Relaxed structures: ZrSnPt2Se8

Biaxial strain was applied to ZrSnPt2Se8 in the (001) plane. Positive strain is tensile. Indices refer to the conventional cell of the ordered crystal (P1). The atoms and the rest of the lattice relaxed, so that the only stress is the imposed one.

ZrSnPt2Se8 (P1), relaxed in rev-vdW-DF2 (Quantum ESPRESSO):
24
Lattice="-7.0369 0.0172 0.0012 2.9764 -6.3909 -0.0016 -1.8703 -3.272 12.6869" pbc="T T T"
Zr -4.122 -6.337 0.287
Zr -2.083 -3.155 0.339
Se -2.503 -0.638 1.09
Se -4.527 -3.841 1.154
Se -5.643 -0.848 2.222
Se -0.64 -4.083 2.29
Pt -2.988 -4.819 3.031
Pt -0.959 -1.617 2.987
Se -3.116 -2.476 4.005
Se -5.097 -5.724 4.117
Se -1.81 -5.716 5.106
Se -6.697 -2.302 5.06
Pt -3.948 -6.461 6.244
Sn -1.915 -3.275 6.318
Se -4.3 -4.16 7.216
Se 0.958 -7.196 7.415
Se -2.808 -7.272 8.354
Se -0.551 -3.95 8.541
Pt -4.934 -8.018 9.525
Sn -2.941 -4.828 9.592
Se -0.107 -8.729 10.556
Se -5.231 -5.758 10.63
Se -3.742 -8.786 11.65
Se -1.627 -5.675 11.823

ZrSnPt2Se8 (P1), -2% biaxial strain in the (001) plane, relaxed in r2SCAN+rVV10 (VASP):
24
Lattice="-6.9649 0.0804 0.0352 3.0035 -6.2933 -0.0376 -1.8848 -3.1468 12.8039" pbc="T T T"
Zr -4.002 -6.198 0.223
Zr -2.009 -3.092 0.292
Se -2.443 -0.622 1.122
Se -4.406 -3.751 1.192
Se -0.619 -3.982 2.31
Se -5.608 -0.756 2.277
Pt -2.923 -4.685 3.113
Pt -0.949 -1.565 3.062
Se -3.088 -2.374 4.085
Se -5.022 -5.544 4.192
Se -1.767 -5.555 5.179
Se -6.648 -2.182 5.164
Pt -3.891 -6.27 6.317
Sn -1.913 -3.159 6.384
Se -4.258 -3.996 7.304
Se 0.958 -7.035 7.462
Se -2.756 -7.064 8.423
Se -0.579 -3.846 8.596
Pt -4.867 -7.781 9.594
Sn -2.926 -4.669 9.654
Se -0.1 -8.524 10.595
Se -5.175 -5.547 10.707
Se -3.66 -8.556 11.696
Se -1.599 -5.522 11.872

ZrSnPt2Se8 (P1), -2% biaxial strain in the (001) plane, relaxed in rev-vdW-DF2 (Quantum ESPRESSO):
24
Lattice="-6.896 0.0165 0.0367 2.9164 -6.2629 -0.0366 -1.8978 -3.1663 12.8232" pbc="T T T"
Zr -4.035 -6.218 0.289
Zr -2.03 -3.098 0.339
Se -2.487 -0.607 1.101
Se -4.465 -3.744 1.171
Se -0.607 -4.014 2.306
Se -5.512 -0.841 2.273
Pt -0.956 -1.575 3.025
Pt -2.942 -4.712 3.073
Se -3.099 -2.396 4.069
Se -5.042 -5.582 4.181
Se -6.558 -2.262 5.144
Se -1.767 -5.601 5.16
Pt -3.9 -6.312 6.314
Sn -1.907 -3.189 6.387
Se -4.288 -4.025 7.297
Se 0.869 -7.012 7.466
Se -2.765 -7.111 8.438
Se -0.564 -3.867 8.627
Pt -4.888 -7.826 9.625
Sn -2.944 -4.694 9.684
Se -0.192 -8.501 10.647
Se -5.208 -5.591 10.756
Se -3.703 -8.592 11.755
Se -1.63 -5.539 11.932

ZrSnPt2Se8 (P1), -1% biaxial strain in the (001) plane, relaxed in r2SCAN+rVV10 (VASP):
24
Lattice="-7.036 0.0811 0.0204 3.0342 -6.3575 -0.0222 -1.8757 -3.1985 12.7394" pbc="T T T"
Zr -4.047 -6.257 0.225
Zr -2.037 -3.12 0.291
Se -2.452 -0.638 1.117
Se -4.439 -3.798 1.184
Se -0.636 -4.016 2.301
Se -5.675 -0.759 2.255
Pt -0.951 -1.587 3.044
Pt -2.947 -4.738 3.093
Se -3.096 -2.415 4.055
Se -5.049 -5.616 4.162
Se -6.718 -2.201 5.127
Se -1.789 -5.613 5.155
Pt -3.917 -6.343 6.284
Sn -1.918 -3.202 6.352
Se -4.266 -4.062 7.265
Se 1.001 -7.127 7.434
Se -2.78 -7.143 8.386
Se -0.576 -3.887 8.556
Pt -4.894 -7.876 9.547
Sn -2.93 -4.734 9.61
Se -0.06 -8.637 10.551
Se -5.192 -5.63 10.647
Se -3.685 -8.652 11.649
Se -1.605 -5.588 11.82

ZrSnPt2Se8 (P1), -1% biaxial strain in the (001) plane, relaxed in rev-vdW-DF2 (Quantum ESPRESSO):
24
Lattice="-6.9664 0.0166 0.0162 2.9462 -6.3268 -0.0167 -1.879 -3.2217 12.7522" pbc="T T T"
Zr -4.077 -6.278 0.287
Zr -2.056 -3.126 0.339
Se -2.494 -0.622 1.095
Se -4.496 -3.793 1.161
Se -5.577 -0.845 2.245
Se -0.622 -4.049 2.297
Pt -0.957 -1.596 3.005
Pt -2.965 -4.766 3.051
Se -3.107 -2.436 4.036
Se -5.069 -5.654 4.148
Se -1.787 -5.659 5.131
Se -6.626 -2.283 5.098
Pt -3.922 -6.388 6.278
Sn -1.91 -3.233 6.351
Se -4.292 -4.094 7.255
Se 0.916 -7.105 7.443
Se -2.783 -7.194 8.393
Se -0.554 -3.911 8.581
Pt -4.907 -7.925 9.573
Sn -2.939 -4.764 9.636
Se -0.146 -8.617 10.602
Se -5.215 -5.677 10.691
Se -3.716 -8.691 11.7
Se -1.622 -5.61 11.875

ZrSnPt2Se8 (P1), +1% biaxial strain in the (001) plane, relaxed in r2SCAN+rVV10 (VASP):
24
Lattice="-7.1781 0.0828 -0.0104 3.0955 -6.4859 0.0089 -1.8563 -3.3004 12.6239" pbc="T T T"
Zr -4.136 -6.373 0.223
Zr -2.092 -3.175 0.291
Se -2.468 -0.667 1.108
Se -4.502 -3.895 1.169
Se -5.812 -0.762 2.208
Se -0.673 -4.082 2.286
Pt -0.954 -1.628 3.013
Pt -2.994 -4.844 3.057
Se -3.11 -2.497 4.004
Se -5.103 -5.759 4.11
Se -1.832 -5.728 5.11
Se -6.855 -2.239 5.056
Pt -3.966 -6.491 6.226
Sn -1.924 -3.287 6.294
Se -4.281 -4.193 7.197
Se 1.088 -7.309 7.39
Se -2.829 -7.303 8.317
Se -0.569 -3.967 8.485
Pt -4.946 -8.064 9.464
Sn -2.937 -4.865 9.53
Se 0.018 -8.861 10.474
Se -5.224 -5.795 10.54
Se -3.735 -8.841 11.564
Se -1.616 -5.717 11.727

ZrSnPt2Se8 (P1), +1% biaxial strain in the (001) plane, relaxed in rev-vdW-DF2 (Quantum ESPRESSO):
24
Lattice="-7.1071 0.0169 -0.0148 3.0057 -6.4546 0.0141 -1.8607 -3.3224 12.6271" pbc="T T T"
Zr -4.167 -6.396 0.286
Zr -2.112 -3.183 0.34
Se -4.559 -3.89 1.148
Se -2.512 -0.652 1.086
Se -5.71 -0.85 2.198
Se -0.658 -4.116 2.282
Pt -3.012 -4.873 3.013
Pt -0.961 -1.637 2.971
Se -3.124 -2.517 3.977
Se -5.124 -5.795 4.09
Se -6.766 -2.321 5.023
Se -1.832 -5.774 5.083
Pt -3.974 -6.535 6.214
Sn -1.919 -3.317 6.288
Se -4.308 -4.226 7.18
Se 1 -7.286 7.391
Se -2.833 -7.352 8.317
Se -0.547 -3.989 8.503
Pt -4.96 -8.112 9.48
Sn -2.944 -4.895 9.55
Se -0.068 -8.841 10.515
Se -5.246 -5.841 10.574
Se -3.768 -8.88 11.604
Se -1.633 -5.739 11.776

ZrSnPt2Se8 (P1), +2% biaxial strain in the (001) plane, relaxed in r2SCAN+rVV10 (VASP):
24
Lattice="-7.2492 0.0836 -0.0259 3.1261 -6.5501 0.0249 -1.8475 -3.3514 12.5719" pbc="T T T"
Zr -4.182 -6.431 0.221
Zr -2.12 -3.205 0.29
Se -2.475 -0.685 1.103
Se -4.531 -3.945 1.164
Se -5.881 -0.763 2.184
Se -0.691 -4.115 2.278
Pt -3.017 -4.898 3.042
Pt -0.956 -1.649 2.999
Se -3.116 -2.539 3.982
Se -5.13 -5.831 4.087
Se -6.924 -2.258 5.022
Se -1.853 -5.786 5.091
Pt -3.991 -6.564 6.201
Sn -1.926 -3.33 6.268
Se -4.289 -4.259 7.167
Se 1.131 -7.401 7.371
Se -2.855 -7.382 8.287
Se -0.567 -4.005 8.455
Pt -4.975 -8.157 9.427
Sn -2.943 -4.929 9.495
Se 0.056 -8.972 10.441
Se -5.242 -5.877 10.493
Se -3.761 -8.936 11.525
Se -1.623 -5.781 11.683

ZrSnPt2Se8 (P1), +2% biaxial strain in the (001) plane, relaxed in rev-vdW-DF2 (Quantum ESPRESSO):
24
Lattice="-7.1775 0.0171 -0.0296 3.0355 -6.5185 0.0291 -1.8537 -3.372 12.5705" pbc="T T T"
Zr -4.213 -6.455 0.286
Zr -2.141 -3.212 0.341
Se -4.59 -3.94 1.142
Se -2.52 -0.668 1.081
Se -5.778 -0.853 2.175
Se -0.676 -4.149 2.275
Pt -3.035 -4.926 2.997
Pt -0.964 -1.657 2.956
Se -3.132 -2.557 3.951
Se -5.152 -5.866 4.064
Se -6.835 -2.34 4.988
Se -1.855 -5.831 5.061
Pt -4 -6.608 6.185
Sn -1.923 -3.359 6.259
Se -4.316 -4.292 7.147
Se 1.042 -7.376 7.368
Se -2.859 -7.43 8.283
Se -0.545 -4.027 8.468
Pt -4.989 -8.205 9.438
Sn -2.95 -4.959 9.512
Se -0.03 -8.951 10.477
Se -5.264 -5.923 10.522
Se -3.797 -8.973 11.562
Se -1.641 -5.803 11.731

ZrSnPt2Se8 (P1), +2% biaxial strain in the (001) plane, other dimensions held, relaxed in r2SCAN+rVV10 (VASP):
24
Lattice="-7.2492 0.0836 0.0056 3.1261 -6.5501 -0.0059 -1.9037 -3.3171 12.6799" pbc="T T T"
Zr -4.181 -6.442 0.217
Zr -2.117 -3.21 0.285
Se -2.47 -0.692 1.112
Se -4.522 -3.954 1.176
Se -5.896 -0.752 2.24
Se -0.706 -4.105 2.302
Pt -0.966 -1.641 3.035
Pt -3.026 -4.891 3.081
Se -3.127 -2.53 4.014
Se -5.141 -5.822 4.123
Se -1.881 -5.769 5.145
Se -6.949 -2.237 5.104
Pt -4.022 -6.544 6.257
Sn -1.957 -3.309 6.323
Se -4.322 -4.238 7.225
Se 1.1 -7.379 7.4
Se -2.901 -7.353 8.359
Se -0.613 -3.976 8.53
Pt -5.021 -8.129 9.503
Sn -2.991 -4.899 9.572
Se 0.014 -8.944 10.497
Se -5.285 -5.851 10.579
Se -3.822 -8.902 11.616
Se -1.678 -5.75 11.782

ZrSnPt2Se8 (P1), +2% biaxial strain in the (001) plane, other dimensions held, relaxed in rev-vdW-DF2 (Quantum ESPRESSO):
24
Lattice="-7.1775 0.0171 0.0008 3.0355 -6.5185 -0.002 -1.907 -3.3366 12.6864" pbc="T T T"
Zr -4.215 -6.46 0.283
Zr -2.141 -3.213 0.338
Se -2.518 -0.672 1.093
Se -4.585 -3.945 1.157
Se -5.793 -0.841 2.228
Se -0.692 -4.139 2.296
Pt -3.044 -4.919 3.034
Pt -0.974 -1.65 2.991
Se -3.141 -2.55 3.986
Se -5.162 -5.859 4.101
Se -1.881 -5.814 5.113
Se -6.859 -2.32 5.069
Pt -4.027 -6.589 6.243
Sn -1.951 -3.34 6.316
Se -4.345 -4.274 7.209
Se 1.015 -7.356 7.402
Se -2.902 -7.403 8.358
Se -0.587 -3.998 8.548
Pt -5.032 -8.177 9.52
Sn -2.993 -4.929 9.596
Se -0.069 -8.922 10.54
Se -5.304 -5.898 10.615
Se -3.857 -8.935 11.662
Se -1.697 -5.767 11.839
